Relaxed structures: InGaWO6

One point defect at a time was put into InGaWO6: O vacancy (next to 2 In and 1 W); W vacancy; Ga-on-W antisite. The perfect cell has 36 atoms. Its lattice was held, and the atoms relaxed.

InGaWO6 (P-421m), relaxed in r2SCAN:
{"group": "P-42_1m", "cell": {"a": 4.69, "c": 9.255}, "sites": [["Ga", "2c", 0, 0.5, 0.5827], ["In", "2c", 0, 0.5, 0.9108], ["O", "4e", 0.1861, 0.6861, 0.105], ["O", "4e", 0.1973, 0.6973, 0.4142], ["O", "4e", 0.2085, 0.7085, 0.731], ["W", "2c", 0, 0.5, 0.2651]]}

InGaWO6 (P-421m), relaxed in PBEsol:
{"group": "P-42_1m", "cell": {"a": 4.696, "c": 9.251}, "sites": [["Ga", "2c", 0, 0.5, 0.5827], ["In", "2c", 0, 0.5, 0.9106], ["O", "4e", 0.1859, 0.6859, 0.1049], ["O", "4e", 0.198, 0.698, 0.4136], ["O", "4e", 0.2086, 0.7086, 0.7311], ["W", "2c", 0, 0.5, 0.265]]}

A neutral O vacancy (next to 2 In and 1 W) in InGaWO6 (P-421m), 36-atom cell, relaxed in r2SCAN:
35
Lattice="-4.6898 4.6898 0 -4.6898 -4.6898 0 4.6898 0 9.2552" pbc="T T T"
In -4.65 -2.305 0.807
In -4.604 2.431 0.816
O -6.154 -0.875 0.98
O -1.439 -0.835 0.982
O -7.91 0.88 0.98
O -3.18 0.905 0.982
O -3.67 -1.325 2.438
W -6.983 0.051 2.402
W -2.287 0.058 2.466
O -5.627 1.408 2.452
O -0.94 1.405 2.505
O -3.678 3.356 2.525
O -3.226 -3.733 3.848
Ga -4.6 -2.255 3.806
O -6.078 -0.881 3.848
O -1.42 -0.918 3.851
O -3.263 0.925 3.851
Ga -4.665 2.37 3.855
O -0.895 -3.24 5.416
O -3.816 -1.471 5.408
Ga -2.455 -0.11 5.421
Ga 2.39 0.045 5.356
O -0.987 1.358 5.36
O 0.956 -1.389 5.47
W -0.172 2.173 6.726
W 0.018 -2.327 6.813
O -1.401 -0.99 6.809
O -3.335 0.943 6.809
O 1.364 1.019 6.795
O -1.326 3.709 6.795
O -0.861 -3.206 8.3
O 0.897 -1.448 8.275
O -0.792 1.553 8.296
In -2.858 -0.513 8.422
In 2.358 0.013 8.445

A neutral O vacancy (next to 2 In and 1 W) in InGaWO6 (P-421m), 36-atom cell, relaxed in PBEsol:
35
Lattice="-4.6957 4.6957 0 -4.6957 -4.6957 0 4.6957 0 9.2509" pbc="T T T"
In -4.661 -2.313 0.808
In -4.608 2.435 0.819
O -6.167 -0.882 0.979
O -1.438 -0.831 0.98
O -7.925 0.877 0.979
O -3.179 0.91 0.98
O -3.673 -1.325 2.432
W -6.994 0.05 2.399
O -5.634 1.409 2.444
W -2.291 0.057 2.465
O -0.941 1.407 2.505
O -3.683 3.36 2.524
O -3.229 -3.737 3.842
Ga -4.606 -2.258 3.802
O -6.085 -0.881 3.842
O -1.418 -0.922 3.846
O -3.27 0.93 3.846
Ga -4.674 2.37 3.853
O -0.897 -3.245 5.416
O -3.821 -1.473 5.409
Ga -2.456 -0.108 5.421
Ga 2.394 0.046 5.354
O -0.99 1.358 5.356
O 0.962 -1.386 5.477
W -0.169 2.179 6.721
W 0.018 -2.33 6.811
O -1.403 -0.992 6.807
O -3.339 0.945 6.807
O 1.365 1.023 6.796
O -1.325 3.713 6.796
O -0.862 -3.21 8.294
O 0.897 -1.451 8.274
O -0.786 1.562 8.297
In -2.866 -0.518 8.416
In 2.36 0.012 8.441

A neutral W vacancy in InGaWO6 (P-421m), 36-atom cell, spin-polarized, relaxed in r2SCAN:
35
Lattice="-4.6898 4.6898 0 -4.6898 -4.6898 0 4.6898 0 9.2552" pbc="T T T"
In -4.703 -2.342 0.866
In -4.703 2.348 0.857
O -6.142 -0.84 0.973
O -1.436 -0.805 0.974
O -7.954 0.846 0.973
O -3.28 0.811 0.974
W -7.048 0.003 2.443
O -3.697 -1.387 2.504
W -2.358 0.003 2.457
O -5.708 1.388 2.509
O -1.02 1.393 2.504
O -3.698 3.308 2.509
O -3.306 -3.785 3.832
O -6.101 -0.899 3.832
O -1.406 -0.925 3.828
O -3.31 0.931 3.828
Ga -4.703 -2.342 3.949
Ga -4.703 2.348 3.872
O -3.582 -1.509 5.312
Ga 2.332 0.003 5.342
O -1.134 1.515 5.312
O -1.003 -3.206 5.449
O 0.976 -1.478 5.449
Ga -2.358 0.003 5.402
O 1.18 0.784 6.716
O -1.207 3.912 6.716
W -0.013 -2.342 6.824
O -1.272 -0.869 6.778
O -3.445 0.875 6.778
O -0.946 -3.151 8.296
O 0.919 -1.532 8.296
In -2.358 0.003 8.408
In 2.332 0.003 8.428
O -1.239 1.773 8.469
O 1.212 2.922 8.469

A neutral W vacancy in InGaWO6 (P-421m), 36-atom cell, spin-polarized, relaxed in PBEsol:
35
Lattice="-4.6957 4.6957 0 -4.6957 -4.6957 0 4.6957 0 9.2509" pbc="T T T"
In -4.709 2.351 0.798
In -4.709 -2.345 0.871
O -6.143 -0.842 0.981
O -1.422 -0.778 0.977
O -7.971 0.847 0.981
O -3.301 0.784 0.977
W -7.057 0.003 2.436
W -2.361 0.003 2.449
O -3.699 -1.394 2.523
O -5.713 1.391 2.486
O -1.024 1.4 2.523
O -3.705 3.31 2.486
O -3.309 -3.782 3.817
O -6.109 -0.908 3.817
O -1.404 -0.929 3.818
O -3.319 0.935 3.818
Ga -4.709 2.351 3.852
Ga -4.709 -2.345 4.007
Ga 2.334 0.003 5.323
O -0.982 -3.231 5.432
O 0.956 -1.459 5.432
O -3.67 -1.43 5.358
Ga -2.361 0.003 5.401
O -1.053 1.436 5.358
O 1.268 0.871 6.685
O -1.294 3.83 6.685
W -0.013 -2.345 6.805
O -1.305 -0.914 6.765
O -3.417 0.92 6.765
O -0.895 -3.203 8.294
O 0.868 -1.487 8.294
In -2.361 0.003 8.394
In 2.334 0.003 8.405
O -1.349 1.81 8.521
O 1.322 2.892 8.521

A neutral Ga-on-W antisite in InGaWO6 (P-421m), 36-atom cell, spin-polarized, relaxed in r2SCAN:
36
Lattice="-4.6898 4.6898 0 -4.6898 -4.6898 0 4.6898 0 9.2552" pbc="T T T"
In -4.69 -2.345 0.829
In -4.69 2.345 0.798
O -6.152 -0.883 0.999
O -1.481 -0.864 0.978
O -7.917 0.883 0.999
O -3.209 0.864 0.978
W -7.035 0 2.422
W -2.345 0 2.429
O -3.711 -1.366 2.492
O -5.669 1.366 2.494
O -0.979 1.366 2.492
O -3.711 3.324 2.494
O -3.271 -3.763 3.839
O -6.108 -0.926 3.839
O -1.417 -0.928 3.839
O -3.273 0.928 3.839
Ga -4.69 2.345 3.848
Ga -4.69 -2.345 3.876
Ga 2.345 0 5.346
O -0.928 -3.273 5.422
O -3.765 -1.42 5.388
O 0.928 -1.416 5.422
Ga -2.345 0 5.371
O -0.925 1.42 5.388
O -1.362 -0.983 6.724
O -3.328 0.983 6.724
O 1.373 0.972 6.715
O -1.373 3.718 6.715
W 0 -2.345 6.794
Ga 0 2.345 6.965
O -0.872 -3.217 8.278
O 0.872 -1.473 8.278
In -2.345 0 8.41
In 2.345 0 8.41
O -0.905 1.44 8.382
O 0.905 3.25 8.382

A neutral Ga-on-W antisite in InGaWO6 (P-421m), 36-atom cell, spin-polarized, relaxed in PBEsol:
36
Lattice="-4.6957 4.6957 0 -4.6957 -4.6957 0 4.6957 0 9.2509" pbc="T T T"
In -4.696 -2.348 0.846
In -4.696 2.348 0.783
O -6.16 -0.883 0.991
O -1.485 -0.862 0.971
O -7.927 0.883 0.991
O -3.21 0.862 0.971
W -7.044 0 2.426
W -2.348 0 2.433
O -3.715 -1.368 2.504
O -5.674 1.37 2.48
O -0.98 1.368 2.504
O -3.718 3.326 2.48
O -3.271 -3.773 3.821
O -6.121 -0.923 3.821
O -1.408 -0.94 3.814
O -3.287 0.94 3.814
Ga -4.696 2.348 3.847
Ga -4.696 -2.348 3.937
O -0.927 -3.275 5.419
O -3.758 -1.41 5.385
O 0.927 -1.42 5.419
Ga -2.348 0 5.377
Ga 2.348 0 5.363
O -0.938 1.41 5.385
O -1.36 -0.988 6.736
O -3.335 0.988 6.736
O 1.382 0.966 6.726
O -1.382 3.73 6.726
W 0 -2.348 6.8
Ga 0 2.348 6.902
O -0.869 -3.216 8.282
O 0.869 -1.479 8.282
In -2.348 0 8.409
In 2.348 0 8.401
O -0.902 1.446 8.366
O 0.902 3.25 8.366
